Relaxed structures: Ca2ScAg3

One point defect at a time was put into Ca2ScAg3: Ca vacancy; Ag vacancy (13-fold site); Sc interstitial. The perfect cell has 24 atoms. Its lattice was held, and the atoms relaxed.

Ca2ScAg3 (P4/mmm), relaxed in r2SCAN+D3(BJ):
{"group": "P4/mmm", "cell": {"a": 3.515, "c": 10.92}, "sites": [["Ag", "1d", 0.5, 0.5, 0.5], ["Ag", "2h", 0.5, 0.5, 0.1398], ["Ca", "2g", 0, 0, 0.324], ["Sc", "1a", 0, 0, 0]]}

A neutral Ca vacancy in Ca2ScAg3 (P4/mmm), 24-atom cell, relaxed in r2SCAN:
{"group": "I4mm", "cell": {"a": 7.1, "c": 22.023}, "sites": [["Ag", "8c", 0.2097, 0.2097, 0.2445], ["Ag", "8c", 0.2343, 0.2343, 0.9324], ["Ag", "8c", 0.2355, 0.2355, 0.5702], ["Ca", "2a", 0, 0, 0.3494], ["Ca", "2a", 0, 0, 0.6698], ["Ca", "2a", 0, 0, 0.8326], ["Ca", "4b", 0, 0.5, 0.1591], ["Ca", "4b", 0, 0.5, 0.335], ["Sc", "2a", 0, 0, 0.012], ["Sc", "2a", 0, 0, 0.5002], ["Sc", "4b", 0, 0.5, 0.4988]]}

A neutral Ca vacancy in Ca2ScAg3 (P4/mmm), 24-atom cell, relaxed in PBEsol:
{"group": "I4mm", "cell": {"a": 7.021, "c": 21.792}, "sites": [["Ag", "8c", 0.2104, 0.2104, 0.2443], ["Ag", "8c", 0.23, 0.23, 0.9326], ["Ag", "8c", 0.2313, 0.2313, 0.5701], ["Ca", "2a", 0, 0, 0.3484], ["Ca", "2a", 0, 0, 0.6702], ["Ca", "2a", 0, 0, 0.8313], ["Ca", "4b", 0, 0.5, 0.1593], ["Ca", "4b", 0, 0.5, 0.335], ["Sc", "2a", 0, 0, 0.016], ["Sc", "2a", 0, 0, 0.4972], ["Sc", "4b", 0, 0.5, 0.499]]}

A neutral Ca vacancy in Ca2ScAg3 (P4/mmm), 24-atom cell, relaxed in r2SCAN+D3(BJ):
{"group": "I4mm", "cell": {"a": 7.031, "c": 21.841}, "sites": [["Ag", "8c", 0.2103, 0.2103, 0.2437], ["Ag", "8c", 0.2341, 0.2341, 0.9319], ["Ag", "8c", 0.2367, 0.2367, 0.5714], ["Ca", "2a", 0, 0, 0.3491], ["Ca", "2a", 0, 0, 0.6702], ["Ca", "2a", 0, 0, 0.8316], ["Ca", "4b", 0, 0.5, 0.1594], ["Ca", "4b", 0, 0.5, 0.3348], ["Sc", "2a", 0, 0, 0.0127], ["Sc", "2a", 0, 0, 0.5003], ["Sc", "4b", 0, 0.5, 0.4989]]}

A neutral Ag vacancy (13-fold site) in Ca2ScAg3 (P4/mmm), 24-atom cell, relaxed in r2SCAN:
{"group": "I4mm", "cell": {"a": 7.1, "c": 22.023}, "sites": [["Ag", "2a", 0, 0, 0.1814], ["Ag", "2a", 0, 0, 0.4994], ["Ag", "2a", 0, 0, 0.6815], ["Ag", "2a", 0, 0, 0.819], ["Ag", "2a", 0, 0, 0.9999], ["Ag", "4b", 0, 0.5, 0.1811], ["Ag", "4b", 0, 0.5, 0.3192], ["Ag", "4b", 0, 0.5, 0.4995], ["Ca", "8c", 0.2483, 0.2483, 0.9117], ["Ca", "8c", 0.2498, 0.2498, 0.0882], ["Sc", "8c", 0.2489, 0.2489, 0.2501]]}

A neutral Ag vacancy (13-fold site) in Ca2ScAg3 (P4/mmm), 24-atom cell, relaxed in PBEsol:
{"group": "I4mm", "cell": {"a": 7.021, "c": 21.792}, "sites": [["Ag", "2a", 0, 0, 0.181], ["Ag", "2a", 0, 0, 0.4997], ["Ag", "2a", 0, 0, 0.6818], ["Ag", "2a", 0, 0, 0.819], ["Ag", "2a", 0, 0, 0.9997], ["Ag", "4b", 0, 0.5, 0.1811], ["Ag", "4b", 0, 0.5, 0.3193], ["Ag", "4b", 0, 0.5, 0.4994], ["Ca", "8c", 0.2488, 0.2488, 0.9117], ["Ca", "8c", 0.2499, 0.2499, 0.0881], ["Sc", "8c", 0.2483, 0.2483, 0.2502]]}

A neutral Ag vacancy (13-fold site) in Ca2ScAg3 (P4/mmm), 24-atom cell, relaxed in r2SCAN+D3(BJ):
{"group": "I4mm", "cell": {"a": 7.031, "c": 21.841}, "sites": [["Ag", "2a", 0, 0, 0.1805], ["Ag", "2a", 0, 0, 0.4997], ["Ag", "2a", 0, 0, 0.6811], ["Ag", "2a", 0, 0, 0.8195], ["Ag", "2a", 0, 0, 0.9998], ["Ag", "4b", 0, 0.5, 0.1805], ["Ag", "4b", 0, 0.5, 0.3199], ["Ag", "4b", 0, 0.5, 0.4994], ["Ca", "8c", 0.2491, 0.2491, 0.9116], ["Ca", "8c", 0.2498, 0.2498, 0.088], ["Sc", "8c", 0.2478, 0.2478, 0.2504]]}

A neutral Sc interstitial in Ca2ScAg3 (P4/mmm), 24-atom cell, relaxed in r2SCAN:
25
Lattice="0 7.1002 0 -7.1002 0 0 3.5501 3.5501 11.0115" pbc="T T T"
Sc 0.091 3.641 0.321
Ag -5.357 1.65 1.507
Ag -1.693 1.857 1.474
Ag -1.9 5.293 1.507
Ag -5.159 5.491 1.599
Ca -3.411 7.239 3.283
Ca -0.179 3.371 3.496
Ca -3.629 3.586 3.551
Ca 0.036 7.021 3.551
Ag 1.294 4.844 5.346
Ag 1.648 1.933 5.431
Ag -1.617 5.199 5.431
Ag -1.919 8.731 5.706
Ca -4.004 6.646 6.298
Ca -3.641 3.534 7.44
Ca -0.016 7.01 7.44
Ca -0.094 3.456 7.538
Sc -2.976 7.675 8.616
Ag 2.098 5.648 9.387
Ag -1.903 5.203 9.472
Ag 1.653 8.748 9.472
Ag -1.407 9.243 9.802
Sc 0.241 3.791 10.938
Sc -0.059 7.05 10.994
Sc 3.5 10.591 10.994

A neutral Sc interstitial in Ca2ScAg3 (P4/mmm), 24-atom cell, relaxed in PBEsol:
25
Lattice="0 7.021 0 -7.021 0 0 3.5105 3.5105 10.8961" pbc="T T T"
Sc -6.922 3.61 0.292
Ag -5.306 1.625 1.499
Ag -1.668 1.843 1.455
Ag -1.885 5.226 1.499
Ag -5.092 5.439 1.582
Ca -3.371 7.161 3.275
Ca -0.171 3.34 3.437
Ca -3.586 3.542 3.523
Ca 0.032 6.946 3.523
Ag 1.278 4.788 5.278
Ag 1.62 1.911 5.377
Ag -1.599 5.131 5.377
Ag -1.884 8.648 5.639
Ca -3.967 6.564 6.237
Ca -3.592 3.493 7.357
Ca -0.018 6.94 7.357
Ca -0.076 3.435 7.467
Sc -2.949 7.583 8.498
Ag 2.068 5.579 9.29
Ag -1.883 5.142 9.381
Ag 1.631 8.648 9.381
Ag -1.392 9.139 9.684
Sc 0.231 3.741 10.851
Sc -0.063 6.968 10.878
Sc 3.457 10.469 10.878

A neutral Sc interstitial in Ca2ScAg3 (P4/mmm), 24-atom cell, relaxed in r2SCAN+D3(BJ):
25
Lattice="0 7.0309 0 -7.0309 0 0 3.5155 3.5155 10.9203" pbc="T T T"
Sc 0.07 3.586 0.307
Ag -5.298 1.637 1.509
Ag -1.693 1.822 1.502
Ag -1.879 5.249 1.509
Ag -5.137 5.409 1.597
Ca -3.423 7.123 3.302
Ca -0.159 3.357 3.455
Ca -3.573 3.517 3.522
Ca 0.001 6.973 3.522
Ag 1.315 4.831 5.258
Ag 1.624 1.907 5.387
Ag -1.609 5.139 5.387
Ag -1.882 8.664 5.638
Ca -3.959 6.587 6.295
Ca -3.59 3.499 7.363
Ca -0.017 6.956 7.363
Ca -0.065 3.451 7.466
Sc -2.935 7.611 8.543
Ag 2.06 5.576 9.295
Ag -1.878 5.151 9.376
Ag 1.636 8.669 9.376
Ag -1.379 9.167 9.707
Sc 0.238 3.754 10.864
Sc -0.058 6.982 10.901
Sc 3.466 10.488 10.901
